Relaxed structures: In2AlGaP3As

In In2AlGaP3As, every P atom was replaced by N or Sb. Each began in the structure of In2AlGaP3As, and the atoms and the lattice relaxed within its symmetry.

In2AlGaP3As (Cm), relaxed in r2SCAN+D3(BJ)-ATM:
{"group": "Cm", "cell": {"a": 13.36, "b": 4.023, "c": 7.024, "beta": 99.94}, "sites": [["Al", "2a", 0.0017, 0, 0.0117], ["As", "2a", 0.0586, 0, 0.7022], ["Ga", "2a", 0.2467, 0.5, 0.2447], ["In", "2a", 0.2567, 0, 0.7564], ["In", "2a", 0.4953, 0, 0.4844], ["P", "2a", 0.0665, 0.5, 0.1715], ["P", "2a", 0.3021, 0, 0.4175], ["P", "2a", 0.3223, 0.5, 0.9617]]}

In2AlGaN3As (Cm), relaxed in r2SCAN:
{"group": "Cm", "cell": {"a": 11.607, "b": 3.432, "c": 6.326, "beta": 101.17}, "sites": [["Al", "2a", 0.4994, 0.5, 0.0446], ["As", "2a", 0.0616, 0, 0.709], ["Ga", "2a", 0.2396, 0.5, 0.2408], ["In", "2a", 0.2854, 0, 0.768], ["In", "2a", 0.4772, 0, 0.4325], ["N", "2a", 0.0632, 0.5, 0.1584], ["N", "2a", 0.2899, 0, 0.4026], ["N", "2a", 0.3337, 0.5, 0.9941]]}

In2AlGaN3As (Cm), relaxed in PBEsol:
{"group": "Cm", "cell": {"a": 11.614, "b": 3.395, "c": 6.347, "beta": 100.87}, "sites": [["Al", "2a", 0.4983, 0.5, 0.0452], ["As", "2a", 0.0625, 0, 0.7101], ["Ga", "2a", 0.2396, 0.5, 0.2409], ["In", "2a", 0.2868, 0, 0.767], ["In", "2a", 0.4763, 0, 0.4306], ["N", "2a", 0.0637, 0.5, 0.1585], ["N", "2a", 0.2899, 0, 0.4033], ["N", "2a", 0.3327, 0.5, 0.9946]]}

In2AlGaSb3As (Cm), relaxed in r2SCAN:
{"group": "Cm", "cell": {"a": 14.632, "b": 4.413, "c": 7.63, "beta": 99.85}, "sites": [["Al", "2a", 0.4948, 0.5, 0.0097], ["As", "2a", 0.4424, 0.5, 0.3015], ["Ga", "2a", 0.2488, 0, 0.7542], ["In", "2a", 0.2587, 0.5, 0.2465], ["In", "2a", 0.498, 0, 0.4903], ["Sb", "2a", 0.1805, 0, 0.0518], ["Sb", "2a", 0.1939, 0.5, 0.5722], ["Sb", "2a", 0.433, 0, 0.8239]]}

In2AlGaSb3As (Cm), relaxed in PBEsol:
{"group": "Cm", "cell": {"a": 14.576, "b": 4.397, "c": 7.597, "beta": 99.88}, "sites": [["Al", "2a", 0.4947, 0.5, 0.0097], ["As", "2a", 0.4424, 0.5, 0.3025], ["Ga", "2a", 0.2487, 0, 0.7538], ["In", "2a", 0.2588, 0.5, 0.2464], ["In", "2a", 0.498, 0, 0.4906], ["Sb", "2a", 0.1806, 0, 0.0518], ["Sb", "2a", 0.1937, 0.5, 0.5717], ["Sb", "2a", 0.433, 0, 0.8236]]}

In2AlGaSb3As (Cm), relaxed in r2SCAN+D3(BJ)-ATM:
{"group": "Cm", "cell": {"a": 14.572, "b": 4.394, "c": 7.598, "beta": 99.86}, "sites": [["Al", "2a", 0.4947, 0.5, 0.0097], ["As", "2a", 0.4425, 0.5, 0.3016], ["Ga", "2a", 0.2487, 0, 0.7541], ["In", "2a", 0.2588, 0.5, 0.2465], ["In", "2a", 0.4979, 0, 0.4905], ["Sb", "2a", 0.1805, 0, 0.0517], ["Sb", "2a", 0.1938, 0.5, 0.5721], ["Sb", "2a", 0.433, 0, 0.8239]]}
